Relaxed structures: In2Al2PSb3

Biaxial strain was applied to In2Al2PSb3 in the (0001) plane. Positive strain is tensile. Indices refer to the conventional cell of the ordered crystal (R3m). The atoms and the rest of the lattice relaxed, so that the only stress is the imposed one.

In2Al2PSb3 (R3m), relaxed in HSE06 (our DFT code):
{"group": "R3m", "cell": {"a": 4.371, "c": 43.055}, "sites": [["Al", "3a", 0, 0, 0.493], ["Al", "3a", 0, 0, 0.7568], ["In", "3a", 0, 0, 0.0031], ["In", "3a", 0, 0, 0.2457], ["P", "3a", 0, 0, 0.4378], ["Sb", "3a", 0, 0, 0.1804], ["Sb", "3a", 0, 0, 0.6952], ["Sb", "3a", 0, 0, 0.938]]}

In2Al2PSb3 (R3m), relaxed in AM05 (SIESTA):
{"group": "R3m", "cell": {"a": 4.386, "c": 43.193}, "sites": [["Al", "3a", 0, 0, 0.493], ["Al", "3a", 0, 0, 0.7572], ["In", "3a", 0, 0, 0.0031], ["In", "3a", 0, 0, 0.2456], ["P", "3a", 0, 0, 0.4376], ["Sb", "3a", 0, 0, 0.1802], ["Sb", "3a", 0, 0, 0.6953], ["Sb", "3a", 0, 0, 0.938]]}

In2Al2PSb3 (R3m), -1% biaxial strain in the (0001) plane, relaxed in r2SCAN (our DFT code):
{"group": "R3m", "cell": {"a": 4.332, "c": 43.377}, "sites": [["Al", "3a", 0, 0, 0.2432], ["Al", "3a", 0, 0, 0.5072], ["In", "3a", 0, 0, 0.7546], ["In", "3a", 0, 0, 0.9972], ["P", "3a", 0, 0, 0.5621], ["Sb", "3a", 0, 0, 0.0618], ["Sb", "3a", 0, 0, 0.3044], ["Sb", "3a", 0, 0, 0.8195]]}

In2Al2PSb3 (R3m), -1% biaxial strain in the (0001) plane, relaxed in PBEsol (our DFT code):
{"group": "R3m", "cell": {"a": 4.312, "c": 43.184}, "sites": [["Al", "3a", 0, 0, 0.4927], ["Al", "3a", 0, 0, 0.7571], ["In", "3a", 0, 0, 0.0028], ["In", "3a", 0, 0, 0.2453], ["P", "3a", 0, 0, 0.4376], ["Sb", "3a", 0, 0, 0.1805], ["Sb", "3a", 0, 0, 0.6957], ["Sb", "3a", 0, 0, 0.9383]]}

In2Al2PSb3 (R3m), -1% biaxial strain in the (0001) plane, relaxed in HSE06 (our DFT code):
{"group": "R3m", "cell": {"a": 4.327, "c": 43.289}, "sites": [["Al", "3a", 0, 0, 0.4928], ["Al", "3a", 0, 0, 0.7568], ["In", "3a", 0, 0, 0.0028], ["In", "3a", 0, 0, 0.2454], ["P", "3a", 0, 0, 0.4379], ["Sb", "3a", 0, 0, 0.1805], ["Sb", "3a", 0, 0, 0.6955], ["Sb", "3a", 0, 0, 0.9382]]}

In2Al2PSb3 (R3m), -1% biaxial strain in the (0001) plane, relaxed in AM05 (SIESTA):
{"group": "R3m", "cell": {"a": 4.342, "c": 43.435}, "sites": [["Al", "3a", 0, 0, 0.2429], ["Al", "3a", 0, 0, 0.5073], ["In", "3a", 0, 0, 0.7547], ["In", "3a", 0, 0, 0.9971], ["P", "3a", 0, 0, 0.5623], ["Sb", "3a", 0, 0, 0.0618], ["Sb", "3a", 0, 0, 0.3043], ["Sb", "3a", 0, 0, 0.8196]]}

In2Al2PSb3 (R3m), -2% biaxial strain in the (0001) plane, relaxed in r2SCAN (our DFT code):
{"group": "R3m", "cell": {"a": 4.288, "c": 43.618}, "sites": [["Al", "3a", 0, 0, 0.4926], ["Al", "3a", 0, 0, 0.7568], ["In", "3a", 0, 0, 0.0025], ["In", "3a", 0, 0, 0.2451], ["P", "3a", 0, 0, 0.438], ["Sb", "3a", 0, 0, 0.1807], ["Sb", "3a", 0, 0, 0.6959], ["Sb", "3a", 0, 0, 0.9385]]}

In2Al2PSb3 (R3m), -2% biaxial strain in the (0001) plane, relaxed in PBEsol (our DFT code):
{"group": "R3m", "cell": {"a": 4.269, "c": 43.445}, "sites": [["Al", "3a", 0, 0, 0.4924], ["Al", "3a", 0, 0, 0.7571], ["In", "3a", 0, 0, 0.0025], ["In", "3a", 0, 0, 0.245], ["P", "3a", 0, 0, 0.4378], ["Sb", "3a", 0, 0, 0.1807], ["Sb", "3a", 0, 0, 0.696], ["Sb", "3a", 0, 0, 0.9385]]}

In2Al2PSb3 (R3m), -2% biaxial strain in the (0001) plane, relaxed in HSE06 (our DFT code):
{"group": "R3m", "cell": {"a": 4.283, "c": 43.529}, "sites": [["Al", "3a", 0, 0, 0.2433], ["Al", "3a", 0, 0, 0.5074], ["In", "3a", 0, 0, 0.7549], ["In", "3a", 0, 0, 0.9974], ["P", "3a", 0, 0, 0.562], ["Sb", "3a", 0, 0, 0.0616], ["Sb", "3a", 0, 0, 0.3042], ["Sb", "3a", 0, 0, 0.8193]]}

In2Al2PSb3 (R3m), -2% biaxial strain in the (0001) plane, relaxed in AM05 (SIESTA):
{"group": "R3m", "cell": {"a": 4.299, "c": 43.684}, "sites": [["Al", "3a", 0, 0, 0.2429], ["Al", "3a", 0, 0, 0.5075], ["In", "3a", 0, 0, 0.755], ["In", "3a", 0, 0, 0.9974], ["P", "3a", 0, 0, 0.5622], ["Sb", "3a", 0, 0, 0.0616], ["Sb", "3a", 0, 0, 0.304], ["Sb", "3a", 0, 0, 0.8194]]}

In2Al2PSb3 (R3m), -3% biaxial strain in the (0001) plane, relaxed in r2SCAN (our DFT code):
{"group": "R3m", "cell": {"a": 4.244, "c": 43.865}, "sites": [["Al", "3a", 0, 0, 0.4923], ["Al", "3a", 0, 0, 0.7567], ["In", "3a", 0, 0, 0.0023], ["In", "3a", 0, 0, 0.2448], ["P", "3a", 0, 0, 0.4381], ["Sb", "3a", 0, 0, 0.1808], ["Sb", "3a", 0, 0, 0.6962], ["Sb", "3a", 0, 0, 0.9387]]}

In2Al2PSb3 (R3m), -3% biaxial strain in the (0001) plane, relaxed in PBEsol (our DFT code):
{"group": "R3m", "cell": {"a": 4.225, "c": 43.716}, "sites": [["Al", "3a", 0, 0, 0.243], ["Al", "3a", 0, 0, 0.5078], ["In", "3a", 0, 0, 0.7554], ["In", "3a", 0, 0, 0.9977], ["P", "3a", 0, 0, 0.5621], ["Sb", "3a", 0, 0, 0.0612], ["Sb", "3a", 0, 0, 0.3036], ["Sb", "3a", 0, 0, 0.8191]]}

In2Al2PSb3 (R3m), -3% biaxial strain in the (0001) plane, relaxed in HSE06 (our DFT code):
{"group": "R3m", "cell": {"a": 4.24, "c": 43.775}, "sites": [["Al", "3a", 0, 0, 0.4924], ["Al", "3a", 0, 0, 0.7567], ["In", "3a", 0, 0, 0.0023], ["In", "3a", 0, 0, 0.2448], ["P", "3a", 0, 0, 0.4381], ["Sb", "3a", 0, 0, 0.1809], ["Sb", "3a", 0, 0, 0.6961], ["Sb", "3a", 0, 0, 0.9387]]}

In2Al2PSb3 (R3m), -3% biaxial strain in the (0001) plane, relaxed in AM05 (SIESTA):
{"group": "R3m", "cell": {"a": 4.255, "c": 43.943}, "sites": [["Al", "3a", 0, 0, 0.4923], ["Al", "3a", 0, 0, 0.757], ["In", "3a", 0, 0, 0.0024], ["In", "3a", 0, 0, 0.2447], ["P", "3a", 0, 0, 0.4379], ["Sb", "3a", 0, 0, 0.1807], ["Sb", "3a", 0, 0, 0.6963], ["Sb", "3a", 0, 0, 0.9387]]}

In2Al2PSb3 (R3m), -3% biaxial strain in the (0001) plane, other dimensions held, relaxed in r2SCAN (our DFT code):
{"group": "R3m", "cell": {"a": 4.244, "c": 43.143}, "sites": [["Al", "3a", 0, 0, 0.4925], ["Al", "3a", 0, 0, 0.757], ["In", "3a", 0, 0, 0.0025], ["In", "3a", 0, 0, 0.2449], ["P", "3a", 0, 0, 0.4378], ["Sb", "3a", 0, 0, 0.1806], ["Sb", "3a", 0, 0, 0.6961], ["Sb", "3a", 0, 0, 0.9385]]}

In2Al2PSb3 (R3m), -3% biaxial strain in the (0001) plane, other dimensions held, relaxed in PBEsol (our DFT code):
{"group": "R3m", "cell": {"a": 4.225, "c": 42.93}, "sites": [["Al", "3a", 0, 0, 0.2426], ["Al", "3a", 0, 0, 0.5077], ["In", "3a", 0, 0, 0.7552], ["In", "3a", 0, 0, 0.9975], ["P", "3a", 0, 0, 0.5625], ["Sb", "3a", 0, 0, 0.0614], ["Sb", "3a", 0, 0, 0.3037], ["Sb", "3a", 0, 0, 0.8194]]}

In2Al2PSb3 (R3m), -3% biaxial strain in the (0001) plane, other dimensions held, relaxed in HSE06 (our DFT code):
{"group": "R3m", "cell": {"a": 4.24, "c": 43.055}, "sites": [["Al", "3a", 0, 0, 0.4925], ["Al", "3a", 0, 0, 0.7569], ["In", "3a", 0, 0, 0.0025], ["In", "3a", 0, 0, 0.245], ["P", "3a", 0, 0, 0.4378], ["Sb", "3a", 0, 0, 0.1807], ["Sb", "3a", 0, 0, 0.6961], ["Sb", "3a", 0, 0, 0.9385]]}

In2Al2PSb3 (R3m), -3% biaxial strain in the (0001) plane, other dimensions held, relaxed in AM05 (SIESTA):
{"group": "R3m", "cell": {"a": 4.255, "c": 43.194}, "sites": [["Al", "3a", 0, 0, 0.4924], ["Al", "3a", 0, 0, 0.7573], ["In", "3a", 0, 0, 0.0026], ["In", "3a", 0, 0, 0.2448], ["P", "3a", 0, 0, 0.4375], ["Sb", "3a", 0, 0, 0.1805], ["Sb", "3a", 0, 0, 0.6963], ["Sb", "3a", 0, 0, 0.9385]]}
